Relaxed structures: Ba2YTaO6

In Ba2YTaO6, a fraction x of the Ba atoms was replaced by Sr. Every composition used one cell of 10 atoms with 2 of these sites, and the atoms and the lattice relaxed.

Ba2YTaO6 (I4/m), relaxed in HSE06 (VASP):
{"group": "I4/m", "cell": {"a": 5.95, "c": 8.463}, "sites": [["Ba", "4d", 0, 0.5, 0.25], ["O", "4e", 0, 0, 0.2644], ["O", "8h", 0.2085, 0.7377, 0.5], ["Ta", "2b", 0, 0, 0.5], ["Y", "2a", 0, 0, 0]]}

Ba2YTaO6 (I4/m), relaxed in PBEsol (VASP):
{"group": "I4/m", "cell": {"a": 5.92, "c": 8.453}, "sites": [["Ba", "4d", 0, 0.5, 0.25], ["O", "4e", 0, 0, 0.2636], ["O", "8h", 0.2011, 0.7293, 0.5], ["Ta", "2b", 0, 0, 0.5], ["Y", "2a", 0, 0, 0]]}

BaSrYTaO6 (I-4), relaxed in PBEsol (VASP):
{"group": "I-4", "cell": {"a": 5.838, "c": 8.437}, "sites": [["Ba", "2d", 0, 0.5, 0.75], ["O", "4e", 0, 0, 0.2631], ["O", "8g", 0.1829, 0.7118, 0.4891], ["Sr", "2c", 0, 0.5, 0.25], ["Ta", "2b", 0, 0, 0.5], ["Y", "2a", 0, 0, 0]]}

BaSrYTaO6 (I-4), relaxed in r2SCAN (VASP):
{"group": "I-4", "cell": {"a": 5.878, "c": 8.473}, "sites": [["Ba", "2d", 0, 0.5, 0.75], ["O", "4e", 0, 0, 0.2637], ["O", "8g", 0.186, 0.716, 0.4894], ["Sr", "2c", 0, 0.5, 0.25], ["Ta", "2b", 0, 0, 0.5], ["Y", "2a", 0, 0, 0]]}

Sr2YTaO6 (I4/m), unstable to distortion according to a learned potential, relaxed in HSE06 (VASP):
{"group": "I4/m", "cell": {"a": 5.797, "c": 8.391}, "sites": [["O", "4e", 0, 0, 0.2631], ["O", "8h", 0.1741, 0.7045, 0.5], ["Sr", "4d", 0, 0.5, 0.25], ["Ta", "2b", 0, 0, 0.5], ["Y", "2a", 0, 0, 0]]}

Sr2YTaO6 (I4/m), unstable to distortion according to a learned potential, relaxed in r2SCAN (VASP):
{"group": "I4/m", "cell": {"a": 5.803, "c": 8.418}, "sites": [["O", "4e", 0, 0, 0.2631], ["O", "8h", 0.1732, 0.7033, 0.5], ["Sr", "4d", 0, 0.5, 0.25], ["Ta", "2b", 0, 0, 0.5], ["Y", "2a", 0, 0, 0]]}
